Computed properties of In3Ga3NAs5 (Pm)

This crystal was modelled from In3Ga3NP5 (Pm; itself made from InP by substitution) by replacing P by As.

How was it computed?
VASP relaxed the cell in PBEsol, with PBE PAW potentials (N, Ga_d, As, In_d), a 520 eV cutoff, Gaussian smearing of 0.02 eV. A copy was also relaxed with the machine-learned potential MACE-MPA-0+D3(BJ).

Computing times, on virtual CPUs of a shared server
Method | k-points | One run
PBEsol (VASP) | 4×6×3 | 4.8 min on 2 CPUs
MACE-MPA-0+D3(BJ) | n/a | 1.4 s on 1 CPU
One run is the wall time to compute the 12-atom cell from scratch, at fixed geometry with those k-points, plus any analysis of its bands, orbitals and charges, which differs between methods.

Where are the atoms?
The crystal is monoclinic (Pm). Its primitive cell in extended XYZ format, in Å:
12
Lattice="-6.9942 0 -0.0105 0 -4.023 0 0.0147 0 9.7978" pbc="T T T"
N -6.986 0 2.263
As -4.796 0 5.804
As -2.256 0 9.107
As -3.497 -2.012 2.386
As -0.977 -2.012 5.559
As -5.871 -2.012 9.144
Ga -6.971 0 0.305
Ga -3.507 -2.012 9.773
Ga -5.855 -2.012 6.694
In -4.961 0 3.155
In -2.291 0 6.482
In -0.896 -2.012 2.938

What is known of its stability?
At 0 K, MACE-MPA-0+D3(BJ) finds no imaginary vibration in a supercell of 24 atoms.

What does the calculation predict?
Property | PBEsol | MACE-MPA-0+D3(BJ)
Formation energy (eV/atom) | −0.177 | −0.185
Volume per atom (Å³) | 22.97 | 23.23
Bulk modulus (GPa) | n/a | 67

It has no band gap in PBEsol. The tight-binding model GFN1-xTB has no result, as it failed a test of convergence.